Relaxed structures: FeN

In FeN, every N atom was replaced by C, O or P. Each began in the structure of FeN, and the atoms and the lattice relaxed within its symmetry.

FeN (I4/mmm), spin-polarized, relaxed in PBEsol (VASP):
{"group": "I4/mmm", "cell": {"a": 2.841, "c": 4.003}, "sites": [["Fe", "2a", 0, 0, 0], ["N", "2b", 0, 0, 0.5]]}

FeN (I4/mmm), spin-polarized, relaxed in LDA+U (GPAW):
{"group": "I4/mmm", "cell": {"a": 2.973, "c": 4.143}, "sites": [["Fe", "2a", 0, 0, 0], ["N", "2b", 0, 0, 0.5]]}

FeN (I4/mmm), spin-polarized, relaxed in rMS-RPBEl (VASP):
{"group": "I4/mmm", "cell": {"a": 2.839, "c": 4.19}, "sites": [["Fe", "2a", 0, 0, 0], ["N", "2b", 0, 0, 0.5]]}

FeN (I4/mmm), spin-polarized, relaxed in LDA (SIESTA):
{"group": "I4/mmm", "cell": {"a": 2.813, "c": 3.959}, "sites": [["Fe", "2a", 0, 0, 0], ["N", "2b", 0, 0, 0.5]]}

FeO (I4/mmm), spin-polarized, not the ground state, unstable to distortion according to a learned potential, relaxed in PBEsol (VASP):
{"group": "I4/mmm", "cell": {"a": 2.934, "c": 4.494}, "sites": [["Fe", "2a", 0, 0, 0], ["O", "2b", 0, 0, 0.5]]}

FeO (I4/mmm), spin-polarized, not the ground state, unstable to distortion according to a learned potential, relaxed in r2SCAN (VASP):
{"group": "I4/mmm", "cell": {"a": 2.965, "c": 4.518}, "sites": [["Fe", "2a", 0, 0, 0], ["O", "2b", 0, 0, 0.5]]}

FeO (I4/mmm), spin-polarized, not the ground state, unstable to distortion according to a learned potential, relaxed in rMS-RPBEl (VASP):
{"group": "I4/mmm", "cell": {"a": 2.98, "c": 4.595}, "sites": [["Fe", "2a", 0, 0, 0], ["O", "2b", 0, 0, 0.5]]}

FeO (I4/mmm), spin-polarized, not the ground state, unstable to distortion according to a learned potential, relaxed in LDA (SIESTA):
{"group": "I4/mmm", "cell": {"a": 2.901, "c": 4.419}, "sites": [["Fe", "2a", 0, 0, 0], ["O", "2b", 0, 0, 0.5]]}

FeP (I4/mmm), spin-polarized, unstable to distortion according to a learned potential, relaxed in PBEsol (VASP):
{"group": "I4/mmm", "cell": {"a": 3.276, "c": 4.605}, "sites": [["Fe", "2a", 0, 0, 0], ["P", "2b", 0, 0, 0.5]]}

FeP (I4/mmm), spin-polarized, unstable to distortion according to a learned potential, relaxed in LDA+U (GPAW):
{"group": "I4/mmm", "cell": {"a": 3.416, "c": 4.797}, "sites": [["Fe", "2a", 0, 0, 0], ["P", "2b", 0, 0, 0.5]]}

FeP (I4/mmm), spin-polarized, unstable to distortion according to a learned potential, relaxed in r2SCAN (VASP):
{"group": "I4/mmm", "cell": {"a": 3.386, "c": 4.771}, "sites": [["Fe", "2a", 0, 0, 0], ["P", "2b", 0, 0, 0.5]]}

FeP (I4/mmm), spin-polarized, unstable to distortion according to a learned potential, relaxed in rMS-RPBEl (VASP):
{"group": "I4/mmm", "cell": {"a": 3.339, "c": 4.744}, "sites": [["Fe", "2a", 0, 0, 0], ["P", "2b", 0, 0, 0.5]]}

FeP (I4/mmm), spin-polarized, unstable to distortion according to a learned potential, relaxed in LDA (SIESTA):
{"group": "I4/mmm", "cell": {"a": 3.239, "c": 4.561}, "sites": [["Fe", "2a", 0, 0, 0], ["P", "2b", 0, 0, 0.5]]}

FeO (I4/mmm), held on the lattice of FeN, spin-polarized, relaxed in PBEsol (VASP):
{"group": "I4/mmm", "cell": {"a": 2.841, "c": 4.003}, "sites": [["Fe", "2a", 0, 0, 0], ["O", "2b", 0, 0, 0.5]]}

FeO (I4/mmm), held on the lattice of FeN, spin-polarized, relaxed in LDA+U (GPAW):
{"group": "I4/mmm", "cell": {"a": 2.973, "c": 4.143}, "sites": [["Fe", "2a", 0, 0, 0], ["O", "2b", 0, 0, 0.5]]}

FeO (I4/mmm), held on the lattice of FeN, spin-polarized, relaxed in r2SCAN (VASP):
{"group": "I4/mmm", "cell": {"a": 2.96, "c": 4.079}, "sites": [["Fe", "2a", 0, 0, 0], ["O", "2b", 0, 0, 0.5]]}

FeO (I4/mmm), held on the lattice of FeN, spin-polarized, relaxed in rMS-RPBEl (VASP):
{"group": "I4/mmm", "cell": {"a": 2.84, "c": 4.191}, "sites": [["Fe", "2a", 0, 0, 0], ["O", "2b", 0, 0, 0.5]]}

FeO (I4/mmm), held on the lattice of FeN, spin-polarized, relaxed in LDA (SIESTA):
{"group": "I4/mmm", "cell": {"a": 2.813, "c": 3.959}, "sites": [["Fe", "2a", 0, 0, 0], ["O", "2b", 0, 0, 0.5]]}
